Relaxed structures: LuBO3

In LuBO3, every Lu atom was replaced by Al or Ga. Each began in the structure of LuBO3, and the atoms and the lattice relaxed within its symmetry.

GaBO3 (R-3c), held on the lattice of LuBO3, relaxed in PBEsol (VASP):
{"group": "R-3c", "cell": {"a": 4.921, "c": 16.079}, "sites": [["B", "6a", 0, 0, 0.25], ["Ga", "6b", 0, 0, 0], ["O", "18e", 0, 0.2883, 0.25]]}
